Crystal record: Cu8Ag (I4/mmm)

Cu8Ag was modelled from Cu8Al (I4/mmm) by replacing Al by Ag.

How was it computed?
r2SCAN: meta-GGA DFT, gave the structure
HSE06: hybrid DFT, relaxed for itself
PBEsol: plane-wave DFT, relaxed for itself
PET-OMat-S: machine-learned potential, relaxed for itself

Computing times, on virtual CPUs of a shared AMD EPYC server
Method | k-points | One run
r2SCAN | 10×10×10 | 99 s on 1 CPU
PBEsol | 10×10×10 | 50 s on 1 CPU
r2SCAN (second run) | 10×10×10 | 48 s on 1 CPU
HSE06 | 10×10×10 | 48 s on 16 CPUs
PET-OMat-S | n/a | under 1 s on 1 CPU
One run is the wall time to compute the 9-atom cell from scratch, at fixed geometry with those k-points, plus any analysis of its bands, orbitals and charges, which differs between methods.

HSE06 tends to make a metal's bands too wide and its moments too large, so a GGA is often nearer to measurement. The density of states is a broadened average over interpolated bands, and can be 20% or more from the value at the Fermi level itself.

Where are the atoms?
Tetragonal, I4/mmm (No. 139), with a = 7.747 Å, c = 3.631 Å
Ag 2a (0, 0, 0)
Cu 8h (0.327, 0.327, 0), 8i (0, 0.339, 0)

What is known of its stability?
At 0 K, r2SCAN finds no imaginary vibration at the zone centre. In r2SCAN it is unstable against its elements.

What does the calculation predict?
Formation energy (eV/atom): r2SCAN gives 0.049, HSE06 gives 0.035, PBEsol gives 0.041, PET-OMat-S gives 0.040
Volume per atom (Å³): r2SCAN gives 12.11, HSE06 gives 12.64, PBEsol gives 11.94, PET-OMat-S gives 12.48
Bulk modulus (GPa): PBEsol gives 161, PET-OMat-S gives 133
Density of states at E_F (states/eV per atom): r2SCAN gives 0.29, HSE06 gives 0.24, PBEsol gives 0.30
Shear modulus (GPa): PBEsol gives 54, PET-OMat-S gives 42
Debye temperature from elasticity (K): PBEsol gives 349, PET-OMat-S gives 309
Highest phonon at Γ (cm⁻¹): r2SCAN gives 230, PBEsol gives 235, PET-OMat-S gives 220

It has no band gap in r2SCAN. It has none in HSE06 either. The tight-binding model GFN1-xTB disagrees on the volume per atom, giving 14.49 Å³. The force field EAM disagrees on the shear modulus, giving 23 GPa.